Bi2Ga2Al2S9 (Pbam)

Bi2Ga2Al2S9 was built from Bi2Ga2Al2O9 (Pbam) by replacing O by S.

VASP relaxed the cell in PBEsol, with PBE PAW potentials (Al, S, Ga_d, Bi_d), a 520 eV cutoff, Gaussian smearing of 0.02 eV. That geometry also served for the hybrid HSE06@PBE (GPAW). A copy was also relaxed with the machine-learned potential MACE-MPA-0.

Computing times, on virtual CPUs of a shared server
Method | k-points | One run
PBEsol (VASP) | 2×2×3 | not given
mBJ (VASP) | 2×2×3 | not given
HSE06@PBE (GPAW) | 1×1×2 | 55 s on 16 CPUs
MACE-MPA-0 | n/a | under 1 s on 1 CPU
One run is the wall time to compute the 30-atom cell from scratch, at fixed geometry with those k-points, plus any analysis of its bands, orbitals and charges, which differs between methods.

A machine-learned potential finds that this structure, once disturbed, distorts and gains at least 32 meV per atom. Spin-orbit coupling is left out of the properties listed below, though the crystal holds Bi. The formation energy's elemental references include the S8 molecule.

data_Bi2Ga2Al2S9
_symmetry_space_group_name_H-M 'Pbam'
_symmetry_Int_Tables_number 55
_cell_length_a 9.365
_cell_length_b 10.343
_cell_length_c 7.057
_cell_angle_alpha 90
_cell_angle_beta 90
_cell_angle_gamma 90
loop_
_atom_site_label
_atom_site_fract_x
_atom_site_fract_y
_atom_site_fract_z
S1 0.3356 0.0566 0.5
S2 0.1166 0.2887 0.2681
S3 0.3765 0.1 0
S4 0 0 0
Al1 0 0.5 0.252
Ga1 0.1485 0.1672 0
Bi1 0.3394 0.3065 0.5

Band gap (eV): PBEsol gives 1.18, HSE06@PBE gives 2.23
Formation energy (eV/atom): PBEsol gives −0.634, MACE-MPA-0 gives −0.603
Volume per atom (Å³): PBEsol gives 22.78, MACE-MPA-0 gives 23.61
Bulk modulus (GPa): MACE-MPA-0 gives 31

In PBEsol the gap is nearly direct; the valence edge is mainly S p; the conduction edge is mainly Bi p and Ga s.

At 0 K, MACE-MPA-0 finds it unstable, with imaginary vibration at the zone centre (down to 150i cm⁻¹).